Relaxed structures: HfNiSi2

In HfNiSi2, every Ni atom was replaced by Co, Ru, Pd or Ir. Each began in the structure of HfNiSi2, and the atoms and the lattice relaxed within its symmetry.

HfPdSi2 (Pmma), held on the lattice of HfNiSi2, relaxed in PBE (VASP):
{"group": "Pmma", "cell": {"a": 7.148, "b": 3.563, "c": 4.765}, "sites": [["Hf", "2d", 0, 0.5, 0.5], ["Pd", "2a", 0, 0, 0], ["Si", "2e", 0.25, 0, 0.6497], ["Si", "2f", 0.25, 0.5, 0.0533]]}
